Crystal record: Fe2MnO5 (Cmcm)

The starting structure is that of Fe2TiO5 (Cmcm), with Ti replaced by Mn.

VASP relaxed the atoms and the lattice in PBE+U, with PBE PAW potentials (O, Mn_pv, Fe_pv), a 520 eV cutoff, Gaussian smearing of 0.05 eV, U = 3.9 eV on Mn d, U = 5.3 eV on Fe d and 7×7×2 k-points along the computed cell's own vectors. r2SCAN was run once at that geometry, with no U, from the same starting spins. The spins are collinear and spin–orbit coupling is left out, so no moment has an orbital part. An atom's moment is the part within a sphere round it, so the atoms' moments needn't add up to the cell's. In a test, such moments on V to Ni lay typically 0.2 to 0.4 μB from measured ordered moments. In a test, a search of spin orders like the one below ended with antiparallel spins for three in four known antiferromagnets, and with parallel ones for seven in eight ferromagnets.

Computing times, on virtual CPUs of a shared Intel Xeon server
Method | k-points | Work | Runs | Total CPU time
PBE+U (VASP) | 7×7×2 | 1 cell of 16 atoms, relaxed | 4 | 1.9 h
r2SCAN (VASP) | 7×7×2 | 1 cell of 16 atoms, fixed geometry | 1 | 54 min
A total includes any relaxation, mostly from another method's geometry, and further runs for band edges, spin states, other properties or references, whose cells and meshes can differ.

The PBE+U formation energy is against the pure elements, each relaxed by the same method but with no U on Mn or Fe. It includes the fitted corrections of Wang et al. (2021) that the Materials Project uses: −0.687 eV for each O, −1.668 eV for each Mn and −2.256 eV for each Fe. In a test on known compounds, such values lay typically 0.05 eV per atom from measured enthalpies, and over 0.18 in one case of ten. It doesn't show whether the crystal is stable against other compounds.

Net spin moment of the 16-atom cell: PBE+U gives 26.00 μB, r2SCAN gives 26.00 μB
Formation energy: PBE+U gives −1.697 eV/atom
Volume: PBE+U gives 11.54 Å³ per atom

In PBE+U the state given has parallel spins, and a gap at the computed k-points. Its spins started with sizes of 5 μB on Mn and 5 μB on Fe. The crystal was first relaxed from a start with parallel spins, and two other patterns of signs were then tried at that geometry. The first state is the one given. The nearest other had antiparallel spins that cancel, and lay 4 meV per atom of Fe or Mn above it. So small a difference leaves the true order open. The relaxation kept the symmetry of the atoms and their starting spins. Any distortions of under 0.02 Å were then averaged out.

The crystal is orthorhombic, Cmcm (No. 63), with a = 3.815 Å, b = 9.892 Å, c = 9.784 Å. These and the sites are of the conventional cell, and the computed one has 16 atoms.

Element | Site | Position | Spin moment in PBE+U (μB) | Spin moment in r2SCAN (μB)
O | 8f | 0, 0.3065, 0.0865 | 0.17 | 0.27
O | 8f | 0, 0.0498, 0.1167 | 0.18 | 0.29
O | 4c | 0, 0.7395, 1/4 | 0.01 | 0.11
Mn | 4c | 0, 0.1862, 1/4 | 3.33 | 3.10
Fe | 8f | 0, 0.1390, 0.5640 | 4.32 | 4.14